Crystal record: AlPTe3Se (P1)

AlPTe3Se was modelled from AlPS3Se (P1) by replacing S by Te.

We optimised the atoms and lattice with plane-wave r2SCAN in our DFT code. We then ran the hybrid HSE06 (our DFT code) on the result. For comparison we relaxed it with PBEsol (our DFT code) and the machine-learned potential SevenNet-l3i5.

Computing times, on virtual CPUs of a shared AMD EPYC server
Method | k-points | One run
r2SCAN (our DFT code) | 6×6×6 | 3.9 min on 1 CPU
PBEsol (our DFT code) | 6×6×6 | 2.7 min on 1 CPU
r2SCAN+rVV10 (our DFT code) | 6×6×6 | 2.7 min on 2 CPUs
DSH (VASP) | 3×3×4 | not given
HSE06 (our DFT code) | 3×3×4 | 1.8 min on 1 CPU
SevenNet-l3i5 | n/a | under 1 s on 1 CPU
One run is the wall time to compute the 6-atom cell from scratch, at fixed geometry with those k-points, plus any analysis of its bands, orbitals and charges, which differs between methods. One run of DSH (VASP) leaves out the run for its permittivity.

Spin-orbit coupling is left out of the properties listed below, though the crystal holds Te. The formation energy's elemental references include orthorhombic P.

The crystal is triclinic (P1). Its primitive cell in POSCAR format:
AlPTe3Se
1.0
0.0084 -6.2951 0.0001
6.1692 0.0028 -0.1747
-3.1088 3.1417 5.0897
Al P Te Se
1 1 3 1
Direct
0.9977 0.0262 0.0079
0.234 0.7405 0.4949
0.1639 0.1464 0.7687
0.3422 0.8302 0.2255
0.6048 0.6373 0.7519
0.8998 0.4025 0.2603

Al has 1 Se at 2.42 and 3 Te at 2.62 to 2.66 Å.

Property | Method and value
Band gap (eV) | r2SCAN gives 0.56, HSE06 gives 0.99, PBEsol gives 0.02
Formation energy (eV/atom) | r2SCAN gives −0.208, PBEsol gives −0.103, SevenNet-l3i5 gives −0.177
Volume per atom (Å³) | r2SCAN gives 32.37, PBEsol gives 29.64, SevenNet-l3i5 gives 31.79
Bulk modulus (GPa) | PBEsol gives 21, SevenNet-l3i5 gives 14
Harmonic-mean electron mass (m_e) | r2SCAN gives 0.498
Harmonic-mean hole mass (m_e) | r2SCAN gives 0.63
Shear modulus (GPa) | PBEsol gives 12, SevenNet-l3i5 gives 7
Debye temperature from elasticity (K) | PBEsol gives 170, SevenNet-l3i5 gives 132

In r2SCAN the gap is indirect; the valence edge is mainly Te p; the conduction edge is mainly Te p and P s. The cohesive energies that follow leave out zero-point motion and spin-orbit coupling. Auxiliary-field quantum Monte Carlo (AFQMC, in our DFT code with VASP) gives a cohesive energy of 3.00 ± 0.05 eV/atom at the r2SCAN geometry, while PBEsol gives 3.29, r2SCAN gives 2.93, Hartree-Fock gives 1.26 and the RPA on Hartree-Fock's orbitals gives 2.57.

At 0 K, r2SCAN finds no imaginary vibration at the zone centre.